Relaxed structures: Pr3InO

In Pr3InO, every Pr atom was replaced by Y, La or Ce. Each began in the structure of Pr3InO, and the atoms and the lattice relaxed within its symmetry.

Pr3InO (Pm-3m), spin-polarized, relaxed in PBEsol (VASP):
{"group": "Pm-3m", "cell": {"a": 4.831}, "sites": [["In", "1a", 0, 0, 0], ["O", "1b", 0.5, 0.5, 0.5], ["Pr", "3c", 0, 0.5, 0.5]]}

Pr3InO (Pm-3m), spin-polarized, relaxed in r2SCAN+rVV10 (VASP):
{"group": "Pm-3m", "cell": {"a": 4.995}, "sites": [["In", "1a", 0, 0, 0], ["O", "1b", 0.5, 0.5, 0.5], ["Pr", "3c", 0, 0.5, 0.5]]}

Y3InO (Pm-3m), relaxed in r2SCAN+rVV10 (VASP):
{"group": "Pm-3m", "cell": {"a": 4.756}, "sites": [["In", "1a", 0, 0, 0], ["O", "1b", 0.5, 0.5, 0.5], ["Y", "3c", 0, 0.5, 0.5]]}

La3InO (Pm-3m), relaxed in r2SCAN+rVV10 (VASP):
{"group": "Pm-3m", "cell": {"a": 5.064}, "sites": [["In", "1a", 0, 0, 0], ["La", "3c", 0, 0.5, 0.5], ["O", "1b", 0.5, 0.5, 0.5]]}

Ce3InO (Pm-3m), spin-polarized, relaxed in r2SCAN+rVV10 (VASP) (doubtful):
{"group": "Pm-3m", "cell": {"a": 4.943}, "sites": [["Ce", "3c", 0, 0.5, 0.5], ["In", "1a", 0, 0, 0], ["O", "1b", 0.5, 0.5, 0.5]]}

La3InO (Pm-3m), held on the lattice of Pr3InO, relaxed in PBEsol (VASP):
{"group": "Pm-3m", "cell": {"a": 4.831}, "sites": [["In", "1a", 0, 0, 0], ["La", "3c", 0, 0.5, 0.5], ["O", "1b", 0.5, 0.5, 0.5]]}

La3InO (Pm-3m), held on the lattice of Pr3InO, relaxed in r2SCAN+rVV10 (VASP):
{"group": "Pm-3m", "cell": {"a": 4.996}, "sites": [["In", "1a", 0, 0, 0], ["La", "3c", 0, 0.5, 0.5], ["O", "1b", 0.5, 0.5, 0.5]]}
